Tetragonal Ba4Hf2TiSnO12 from first principles

Ba4Hf2TiSnO12 was derived from Sr2HfTiO6 (Cm; itself made from BaTiO3 by substitution) by replacing Sr by Ba, then replacing 50% of the Ti by Sn in an ordered pattern.

How was it computed?
We optimised the atoms and lattice with plane-wave r2SCAN in VASP, keeping the symmetry. We then ran the hybrid HSE03 (VASP) on the result. For comparison we relaxed it with PBEsol (Quantum ESPRESSO).

Computing times, on virtual CPUs of a shared server
Method | k-points | One run
r2SCAN (VASP) | 4×4×4 | not given
r2SCAN (GPAW) | 4×4×4 | 14 min on 8 CPUs
PBEsol (Quantum ESPRESSO) | 4×4×4 | not given
SCAN (VASP) | 4×4×4 | not given
HSE03 (VASP) | 2×2×2 | not given
One run is the wall time to compute the 20-atom cell from scratch, at fixed geometry with those k-points, plus any analysis of its bands, orbitals and charges, which differs between methods.

Where are the atoms?
The crystal is tetragonal (I4/mmm). Its primitive cell in extended XYZ format, in Å:
20
Lattice="0 0 -5.8322 -5.8322 0 0 2.9161 8.2033 2.9161" pbc="T T T"
O -4.379 2.027 -1.496
O -1.386 2.027 -4.336
O -4.379 2.027 -4.336
O -1.386 2.027 -1.496
O -2.882 4.065 0
O 0.034 4.014 -2.916
O 1.492 6.129 -1.458
O -1.424 6.129 1.458
O 1.492 6.129 1.458
O -1.424 6.129 -1.458
O -5.799 0.041 -2.916
O 0.034 8.192 -2.916
Sn -2.882 2.027 0
Ti 0.034 2.027 -2.916
Ba -5.799 0.019 0
Ba -2.882 0.019 -2.916
Ba 0.034 4.035 0
Ba -2.882 4.035 -2.916
Hf -2.882 6.154 0
Hf 0.034 6.103 -2.916

What is known of its stability?
At 0 K, the machine-learned potential MACE-MPA-0+D3(BJ) finds no imaginary vibration in a supercell of 80 atoms.

What does the calculation predict?
Method | Band gap (eV) | Volume per atom (Å³)
r2SCAN | 3.36 | 13.95
HSE03 | 4.20 | n/a
PBEsol | 3.01 | 13.88

In r2SCAN the gap is nearly direct in this ordered cell; the valence edge is mainly O p; the conduction edge is mainly Ti d.